Relaxed structures: GeTe

Biaxial strain was applied to a sheet of GeTe in its plane. Positive strain is tensile. Only the atoms relaxed in the strained cells.

A sheet of GeTe, relaxed in r2SCAN (VASP):
4
Lattice="4.495 0 0 0 4.1847 0 0 0 15.8323" pbc="T T F"
Te 2.322 3.139 6.457
Ge 0.457 1.046 6.687
Ge 2.705 3.139 9.145
Te 0.074 1.046 9.375

A sheet of GeTe, relaxed in WC (Quantum ESPRESSO):
4
Lattice="4.2363 0 0 0 4.1815 0 0 0 15.8323" pbc="T T F"
Te 2.28 3.136 6.395
Ge 0.339 1.045 6.739
Ge 2.457 3.136 9.093
Te 0.162 1.045 9.437

A sheet of GeTe, -1% biaxial strain in its plane, relaxed in r2SCAN (VASP):
4
Lattice="4.45 0 0 0 4.143 0 0 0 15.8323" pbc="T T F"
Te 2.313 3.107 6.438
Ge 0.438 1.036 6.702
Ge 2.663 3.107 9.13
Te 0.088 1.036 9.395

A sheet of GeTe, -1% biaxial strain in its plane, relaxed in WC (Quantum ESPRESSO):
4
Lattice="4.1952 0 0 0 4.1401 0 0 0 15.8323" pbc="T T F"
Te 2.272 3.105 6.381
Ge 0.321 1.035 6.748
Ge 2.419 3.105 9.084
Te 0.175 1.035 9.452

A sheet of GeTe, +1% biaxial strain in its plane, relaxed in r2SCAN (VASP):
4
Lattice="4.5399 0 0 0 4.2267 0 0 0 15.8323" pbc="T T F"
Te 2.331 3.17 6.475
Ge 0.475 1.057 6.676
Ge 2.745 3.17 9.156
Te 0.061 1.057 9.357

A sheet of GeTe, +1% biaxial strain in its plane, relaxed in WC (Quantum ESPRESSO):
4
Lattice="4.28 0 0 0 4.2237 0 0 0 15.8323" pbc="T T F"
Te 2.284 3.168 6.412
Ge 0.361 1.056 6.727
Ge 2.501 3.168 9.105
Te 0.144 1.056 9.421

A sheet of GeTe, +2% biaxial strain in its plane, relaxed in r2SCAN (VASP):
4
Lattice="4.5848 0 0 0 4.2685 0 0 0 15.8323" pbc="T T F"
Te 2.34 3.201 6.493
Ge 0.494 1.067 6.665
Ge 2.786 3.201 9.167
Te 0.048 1.067 9.34

A sheet of GeTe, +2% biaxial strain in its plane, relaxed in PBEsol (GPAW):
4
Lattice="4.3002 0 0 0 4.2517 0 0 0 15.8323" pbc="T T F"
Te 2.284 3.189 6.427
Ge 0.374 1.063 6.723
Ge 2.524 3.189 9.109
Te 0.134 1.063 9.405

A sheet of GeTe, +2% biaxial strain in its plane, relaxed in WC (Quantum ESPRESSO):
4
Lattice="4.3224 0 0 0 4.2656 0 0 0 15.8323" pbc="T T F"
Te 2.291 3.199 6.427
Ge 0.382 1.066 6.717
Ge 2.543 3.199 9.116
Te 0.129 1.066 9.406
